Computed properties of Cu2CdSiS3Se (Cm)

The starting structure is a calculated one from the Open Quantum Materials Database.

We optimised the atoms and lattice with plane-wave r2SCAN in our DFT code, keeping the symmetry. We then ran the hybrid HSE06 (our DFT code) on the result. For comparison we relaxed it with PBEsol (our DFT code).

Computing times, on virtual CPUs of a shared AMD EPYC server
Method | k-points | One run
r2SCAN (our DFT code) | 5×5×5 | 1.6 min on 1 CPU
r2SCAN (GPAW) | 5×5×5 | not given
PBEsol (our DFT code) | 5×5×5 | 58 s on 1 CPU
r2SCAN+rVV10 (VASP) | 5×5×5 | not given
B3LYP (our DFT code) | 3×3×3 | 57 s on 1 CPU
HSE06 (our DFT code) | 5×5×5 | 2.3 min on 2 CPUs
One run is the wall time to compute the 8-atom cell from scratch, at fixed geometry with those k-points, plus any analysis of its bands, orbitals and charges, which differs between methods.

The formation energy's elemental references include the S8 molecule.

The crystal is monoclinic (Cm). Its primitive cell in POSCAR format:
Cu2CdSiS3Se
1.0
3.9107 -3.903 -0.0001
3.9107 3.903 -0.0001
-3.8481 0 5.2049
Si S Cu Se Cd
1 3 2 1 1
Direct
0.9827 0.9827 0.4808
0.8961 0.8961 0.7398
0.0786 0.6431 0.2268
0.6431 0.0786 0.2268
0.7656 0.237 0.0002
0.237 0.7656 0.0002
0.3458 0.3458 0.754
0.4924 0.4924 0.4787

Property | r2SCAN | HSE06 | PBEsol
Band gap (eV) | 1.24 | 2.09 | 0.88
Formation energy (eV/atom) | −0.609 | n/a | −0.505
Volume per atom (Å³) | 19.86 | n/a | 19.41
Bulk modulus (GPa) | n/a | n/a | 81
Harmonic-mean electron mass (m_e) | 0.190 | 0.203 | 0.146
Harmonic-mean hole mass (m_e) | 0.54 | 0.49 | 0.41

In r2SCAN the gap is direct; the valence edge is mainly Cu d and S p. BLYP+U in the program VASP disagrees on the volume per atom, giving 21.90 Å³. AK13 in the program VASP disagrees on the harmonic-mean hole mass, giving 0.80 m_e.

At 0 K, PBEsol finds no imaginary vibration at the zone centre.